Computed properties of Ti2MnPt2CuIn2 (P-4m2)

This crystal was derived from Ti2MnPt2CuAl2 (P-4m2) by replacing Al by In.

PBEsol: plane-wave DFT, gave the structure
HSE06: hybrid DFT, relaxed for itself
r2SCAN: meta-GGA DFT, relaxed for itself

Computing times, on virtual CPUs of a shared AMD EPYC server
Method | k-points | One run
PBEsol | 8×8×6 | 2.2 min on 1 CPU
r2SCAN | 8×8×6 | 2.3 min on 1 CPU
HSE06 | 7×7×5 | 2.4 min on 8 CPUs
HSEsol | 7×7×5 | 2 min on 8 CPUs
One run is the wall time to compute the 8-atom cell from scratch, at fixed geometry with those k-points, plus any analysis of its bands, orbitals and charges, which differs between methods.

The formation energy's elemental references include antiferromagnetic fcc Mn. HSE06 tends to make a metal's bands too wide and its moments too large, so a GGA is often nearer to measurement. Bulk Ti2MnPt2CuIn2 was computed with parallel spins. At its relaxed geometry under PBEsol, the lower of two antiparallel starts ends within 15 meV per magnetic atom, so the true order is left open.

Property | Method and value
Formation energy (eV/atom) | PBEsol gives −0.414
Spin moment per atom (μB) | PBEsol gives 0.24, HSE06 gives 0.46, r2SCAN gives 0.53
Volume per atom (Å³) | PBEsol gives 15.49
Bulk modulus (GPa) | PBEsol gives 121

It has no band gap in PBEsol, and the states at the Fermi level are mainly Mn d and Ti d. It has none in HSE06 either. The machine-learned potential MACE-MPA-0 has no result, as it relaxes the crystal to another structure.

At 0 K, PBEsol finds no imaginary vibration at the zone centre, though r2SCAN finds it unstable, with imaginary vibration at the zone centre (down to 382i cm⁻¹).

The crystal is tetragonal (P-4m2). Its primitive cell in JSON:
{"lattice_angstrom": [[4.4068, 0.0, 0.0], [0.0, 4.4068, 0.0], [0.0, 0.0, 6.3832]], "species": ["In", "In", "Ti", "Ti", "Mn", "Cu", "Pt", "Pt"], "fractional": [[0.0, 0.5, 0.7458], [0.5, 0.0, 0.2542], [0.0, 0.5, 0.2405], [0.5, 0.0, 0.7595], [0.0, 0.0, 0.0], [0.5, 0.5, 0.5], [0.5, 0.5, 0.0], [0.0, 0.0, 0.5]]}